Relaxed structures: Sc2SeS

In Sc2SeS, every S atom was replaced by P or Te. Each began in the structure of Sc2SeS, and the atoms and the lattice relaxed within its symmetry.

Sc2SeS (R-3m), relaxed in SCAN (VASP):
{"group": "R-3m", "cell": {"a": 3.762, "c": 18.631}, "sites": [["S", "3b", 0, 0, 0.5], ["Sc", "6c", 0, 0, 0.2401], ["Se", "3a", 0, 0, 0]]}

Sc2SeP (R-3m), relaxed in SCAN (VASP):
{"group": "R-3m", "cell": {"a": 3.785, "c": 18.942}, "sites": [["P", "3b", 0, 0, 0.5], ["Sc", "6c", 0, 0, 0.2417], ["Se", "3a", 0, 0, 0]]}

Sc2SeP (R-3m), relaxed in LDA (CP2K):
{"group": "R-3m", "cell": {"a": 3.712, "c": 18.503}, "sites": [["P", "3b", 0, 0, 0.5], ["Sc", "6c", 0, 0, 0.2427], ["Se", "3a", 0, 0, 0]]}

Sc2SeTe (R-3m), relaxed in SCAN (VASP):
{"group": "R-3m", "cell": {"a": 3.999, "c": 19.794}, "sites": [["Sc", "6c", 0, 0, 0.2632], ["Se", "3a", 0, 0, 0], ["Te", "3b", 0, 0, 0.5]]}

Sc2SeTe (R-3m), relaxed in LDA (CP2K):
{"group": "R-3m", "cell": {"a": 3.908, "c": 19.414}, "sites": [["Sc", "6c", 0, 0, 0.2633], ["Se", "3a", 0, 0, 0], ["Te", "3b", 0, 0, 0.5]]}
